Relaxed structures: Rb2HfCl6

In Rb2HfCl6, a fraction x of the Cl atoms was replaced by I. Every composition used one cell of 9 atoms with 6 of these sites, and the atoms and the lattice relaxed.

Rb2HfI6 (Fm-3m), unstable to distortion according to a learned potential, relaxed in PBE (VASP):
{"group": "Fm-3m", "cell": {"a": 11.824}, "sites": [["Hf", "4a", 0, 0, 0], ["I", "24e", 0, 0, 0.2417], ["Rb", "8c", 0.25, 0.25, 0.25]]}
